Relaxed structures: Ag2CuIn4

In Ag2CuIn4 at 1 GPa, every Ag atom was replaced by Pd or Au. Each began in the structure of Ag2CuIn4, and the atoms and the lattice relaxed at 1 GPa within its symmetry.

Ag2CuIn4 (C2/m), at 1 GPa, relaxed in SG4 (VASP):
{"group": "C2/m", "cell": {"a": 12.306, "b": 4.308, "c": 5.688, "beta": 109.78}, "sites": [["Ag", "4i", 0.2141, 0, 0.3302], ["Cu", "2a", 0, 0, 0], ["In", "4i", 0.0514, 0.5, 0.2982], ["In", "4i", 0.1623, 0, 0.7978]]}

Pd2CuIn4 (C2/m), at 1 GPa, relaxed in r2SCAN (VASP):
{"group": "C2/m", "cell": {"a": 12.282, "b": 4.319, "c": 5.473, "beta": 107.39}, "sites": [["Cu", "2a", 0, 0, 0], ["In", "4i", 0.0678, 0.5, 0.309], ["In", "4i", 0.1706, 0, 0.799], ["Pd", "4i", 0.2091, 0, 0.3216]]}

Pd2CuIn4 (C2/m), at 1 GPa, relaxed in PBEsol (GPAW):
{"group": "C2/m", "cell": {"a": 12.158, "b": 4.273, "c": 5.439, "beta": 107.55}, "sites": [["Cu", "2a", 0, 0, 0], ["In", "4i", 0.0669, 0.5, 0.3084], ["In", "4i", 0.17, 0, 0.7987], ["Pd", "4i", 0.21, 0, 0.3228]]}

Pd2CuIn4 (C2/m), at 1 GPa, relaxed in SG4 (VASP):
{"group": "C2/m", "cell": {"a": 12.119, "b": 4.287, "c": 5.458, "beta": 107.79}, "sites": [["Cu", "2a", 0, 0, 0], ["In", "4i", 0.0665, 0.5, 0.3062], ["In", "4i", 0.1698, 0, 0.7983], ["Pd", "4i", 0.2106, 0, 0.3238]]}

Au2CuIn4 (C2/m), at 1 GPa, relaxed in SG4 (VASP):
{"group": "C2/m", "cell": {"a": 12.395, "b": 4.307, "c": 5.625, "beta": 109.27}, "sites": [["Au", "4i", 0.214, 0, 0.3171], ["Cu", "2a", 0, 0, 0], ["In", "4i", 0.0554, 0.5, 0.3024], ["In", "4i", 0.1608, 0, 0.7905]]}
